Relaxed structures: NiMoO4

In NiMoO4, one Ni atom in 4 was replaced by Cr, Fe or Ga. All runs used one cell of 24 atoms, in which the atoms and the lattice relaxed.

Cr substituting for Ni in NiMoO4 (P2/c), 1 in 4, spin-polarized, not the ground state, relaxed in r2SCAN:
24
Lattice="-4.5101 0 -4.895 4.6122 0 -4.8708 4.5611 -5.6292 0.0121" pbc="T T T"
Mo 2.37 -3.851 -8.539
Ni 0.094 -0.887 -8.546
O 5.719 -4.931 -7.724
O 1.368 -2.216 -7.646
O 3.402 -3.468 -6.95
O -1.007 -0.641 -6.849
Cr 4.625 -4.767 -6.091
Mo 2.351 -1.786 -6.095
O 1.135 -0.641 -5.358
O -3.413 -0.685 -5.347
O 5.848 -3.468 -5.233
O 1.314 -3.421 -5.2
O -1.24 -2.216 -4.562
O 3.531 -4.931 -4.459
O 3.339 -2.195 -4.534
O 8.08 -4.956 -4.394
Mo 2.319 -3.822 -3.656
Ni 0.033 -0.887 -3.662
O 5.68 -4.956 -2.894
O 1.299 -2.195 -2.778
O 3.323 -3.421 -2.112
O -1.071 -0.685 -1.99
Ni 4.574 -4.744 -1.209
Mo 2.287 -1.786 -1.217

Cr substituting for Ni in NiMoO4 (P2/c), 1 in 4, spin-polarized, not the ground state, relaxed in PBEsol:
24
Lattice="-4.4633 0 -4.8874 4.5576 0 -4.8569 4.5105 -5.5796 0.0152" pbc="T T T"
Mo 2.338 -3.791 -8.519
Ni 0.089 -0.854 -8.527
O 5.646 -4.878 -7.684
O 1.335 -2.18 -7.65
O 3.369 -3.453 -6.909
O -0.991 -0.642 -6.847
Cr 4.569 -4.748 -6.075
Mo 2.323 -1.797 -6.077
O -3.393 -0.687 -5.325
O 1.109 -0.642 -5.333
O 5.769 -3.453 -5.241
O 1.284 -3.409 -5.213
O 3.492 -4.878 -4.466
O -1.217 -2.18 -4.531
O 3.316 -2.158 -4.495
O 8.003 -4.904 -4.389
Ni 0.029 -0.854 -3.653
Mo 2.291 -3.764 -3.647
O 5.599 -4.904 -2.873
O 1.265 -2.158 -2.798
O 3.297 -3.409 -2.08
O -1.047 -0.687 -1.998
Ni 4.522 -4.729 -1.203
Mo 2.259 -1.797 -1.216

Cr substituting for Ni in NiMoO4 (P2/c), 1 in 4, spin-polarized, not the ground state, relaxed in r2SCAN+rVV10:
24
Lattice="-4.4868 0 -4.8791 4.5968 0 -4.8627 4.5418 -5.6122 0.0082" pbc="T T T"
Mo 2.367 -3.84 -8.52
Ni 0.102 -0.885 -8.524
O 5.702 -4.921 -7.707
O 1.361 -2.211 -7.631
O 3.399 -3.452 -6.933
O -0.997 -0.636 -6.837
Cr 4.611 -4.753 -6.08
Mo 2.347 -1.781 -6.083
O -3.395 -0.677 -5.327
O 1.135 -0.636 -5.34
O 5.822 -3.452 -5.227
O 1.307 -3.408 -5.192
O 3.52 -4.921 -4.454
O -1.224 -2.211 -4.546
O 3.336 -2.191 -4.523
O 8.051 -4.946 -4.394
Ni 0.035 -0.885 -3.653
Mo 2.312 -3.81 -3.649
O 5.657 -4.946 -2.887
O 1.288 -2.191 -2.775
O 3.317 -3.408 -2.106
O -1.065 -0.677 -1.988
Ni 4.556 -4.73 -1.21
Mo 2.277 -1.781 -1.216

Fe substituting for Ni in NiMoO4 (P2/c), 1 in 4, spin-polarized, not the ground state, relaxed in r2SCAN:
24
Lattice="-4.5315 0 -4.8868 4.6414 0 -4.8695 4.5865 -5.6617 0.0087" pbc="T T T"
Ni 0.096 -0.898 -8.551
Mo 2.389 -3.881 -8.532
O 5.783 -4.988 -7.765
O 1.369 -2.221 -7.636
O 3.405 -3.461 -6.98
O -1.01 -0.683 -6.867
Fe 4.655 -4.67 -6.089
Mo 2.343 -1.776 -6.09
O -3.417 -0.695 -5.347
O 1.147 -0.683 -5.328
O 1.34 -3.453 -5.208
O 5.905 -3.461 -5.198
O -1.232 -2.221 -4.56
O 3.361 -2.218 -4.549
O 3.527 -4.988 -4.413
O 8.122 -4.983 -4.405
Mo 2.334 -3.868 -3.654
Ni 0.041 -0.898 -3.644
O 5.72 -4.983 -2.886
O 1.308 -2.218 -2.759
O 3.329 -3.453 -2.101
O -1.087 -0.695 -1.979
Ni 4.6 -4.767 -1.211
Mo 2.326 -1.776 -1.219

Fe substituting for Ni in NiMoO4 (P2/c), 1 in 4, spin-polarized, not the ground state, relaxed in PBEsol:
24
Lattice="-4.4931 0 -4.8889 4.5791 0 -4.8503 4.5361 -5.606 0.0193" pbc="T T T"
Mo 2.343 -3.821 -8.512
Ni 0.074 -0.866 -8.537
O 5.68 -4.933 -7.731
O 1.325 -2.189 -7.641
O 3.372 -3.444 -6.941
O -1.004 -0.671 -6.866
Fe 4.59 -4.656 -6.068
Mo 2.302 -1.785 -6.075
O -3.409 -0.691 -5.334
O 1.112 -0.671 -5.308
O 1.304 -3.434 -5.22
O 5.808 -3.444 -5.194
O -1.217 -2.189 -4.533
O 3.325 -2.182 -4.509
O 3.499 -4.933 -4.404
O 8.031 -4.931 -4.394
Mo 2.3 -3.793 -3.643
Ni 0.034 -0.866 -3.637
O 5.641 -4.931 -2.852
O 1.276 -2.182 -2.776
O 3.297 -3.434 -2.065
O -1.062 -0.691 -1.99
Ni 4.547 -4.747 -1.198
Mo 2.299 -1.785 -1.21

Fe substituting for Ni in NiMoO4 (P2/c), 1 in 4, spin-polarized, not the ground state, relaxed in r2SCAN+rVV10:
24
Lattice="-4.5101 0 -4.8751 4.622 0 -4.8601 4.566 -5.6399 0.0075" pbc="T T T"
Mo 2.381 -3.866 -8.515
Ni 0.099 -0.894 -8.533
O 5.757 -4.974 -7.745
O 1.358 -2.215 -7.623
O 3.397 -3.444 -6.963
O -1.002 -0.675 -6.856
Fe 4.636 -4.655 -6.077
Mo 2.333 -1.77 -6.078
O -3.403 -0.687 -5.331
O 1.142 -0.675 -5.313
O 1.329 -3.437 -5.2
O 5.874 -3.444 -5.191
O -1.218 -2.215 -4.546
O 3.353 -2.212 -4.538
O 3.514 -4.974 -4.409
O 8.088 -4.97 -4.402
Mo 2.325 -3.85 -3.647
Ni 0.041 -0.894 -3.636
O 5.694 -4.97 -2.877
O 1.297 -2.212 -2.756
O 3.321 -3.437 -2.094
O -1.08 -0.687 -1.978
Ni 4.58 -4.75 -1.209
Mo 2.316 -1.77 -1.216

Ga substituting for Ni in NiMoO4 (P2/c), 1 in 4, spin-polarized, not the ground state, relaxed in r2SCAN:
24
Lattice="-4.5222 0 -4.8981 4.6079 0 -4.8589 4.565 -5.6331 0.0196" pbc="T T T"
Mo 2.357 -3.858 -8.528
Ni 0.085 -0.892 -8.541
O 5.708 -4.953 -7.709
O 1.36 -2.224 -7.632
O 3.395 -3.47 -6.944
O -1.008 -0.646 -6.852
Ga 4.619 -4.675 -6.078
Mo 2.324 -1.775 -6.078
O -3.419 -0.689 -5.353
O 1.115 -0.646 -5.344
O 5.842 -3.47 -5.213
O 1.307 -3.427 -5.191
O -1.253 -2.224 -4.564
O 3.334 -2.204 -4.532
O 3.53 -4.953 -4.448
O 8.077 -4.963 -4.379
Ni 0.022 -0.892 -3.655
Mo 2.315 -3.83 -3.649
O 5.682 -4.963 -2.879
O 1.295 -2.204 -2.766
O 3.323 -3.427 -2.107
O -1.082 -0.689 -1.984
Ni 4.576 -4.747 -1.2
Mo 2.305 -1.775 -1.221

Ga substituting for Ni in NiMoO4 (P2/c), 1 in 4, spin-polarized, not the ground state, relaxed in PBEsol:
24
Lattice="-4.4896 0 -4.8981 4.5609 0 -4.8461 4.5252 -5.5894 0.026" pbc="T T T"
Mo 2.325 -3.802 -8.513
Ni 0.072 -0.867 -8.542
O 5.65 -4.914 -7.696
O 1.323 -2.188 -7.639
O 3.357 -3.439 -6.918
O -0.998 -0.652 -6.866
Ga 4.57 -4.663 -6.064
Mo 2.294 -1.787 -6.064
O -3.408 -0.689 -5.348
O 1.087 -0.652 -5.314
O 1.282 -3.421 -5.205
O 5.783 -3.439 -5.21
O -1.234 -2.188 -4.541
O 3.314 -2.175 -4.497
O 3.489 -4.914 -4.432
O 8.012 -4.914 -4.371
Mo 2.289 -3.778 -3.641
Ni 0.017 -0.867 -3.638
O 5.617 -4.914 -2.859
O 1.265 -2.175 -2.785
O 3.296 -3.421 -2.078
O -1.064 -0.689 -1.987
Ni 4.534 -4.737 -1.192
Mo 2.284 -1.787 -1.218

Ga substituting for Ni in NiMoO4 (P2/c), 1 in 4, spin-polarized, not the ground state, relaxed in r2SCAN+rVV10:
24
Lattice="-4.5002 0 -4.8826 4.5936 0 -4.851 4.5469 -5.6143 0.0158" pbc="T T T"
Mo 2.355 -3.846 -8.509
Ni 0.092 -0.891 -8.52
O 5.692 -4.942 -7.693
O 1.353 -2.217 -7.619
O 3.391 -3.453 -6.929
O -0.998 -0.639 -6.839
Ga 4.605 -4.664 -6.068
Mo 2.321 -1.769 -6.066
O -3.401 -0.681 -5.334
O 1.115 -0.639 -5.328
O 5.82 -3.453 -5.207
O 1.3 -3.413 -5.183
O -1.236 -2.217 -4.549
O 3.331 -2.2 -4.522
O 8.05 -4.951 -4.379
O 3.518 -4.942 -4.442
Mo 2.308 -3.818 -3.642
Ni 0.025 -0.891 -3.647
O 5.661 -4.951 -2.874
O 1.286 -2.2 -2.763
O 3.317 -3.413 -2.102
O -1.075 -0.681 -1.982
Ni 4.559 -4.731 -1.201
Mo 2.296 -1.769 -1.219
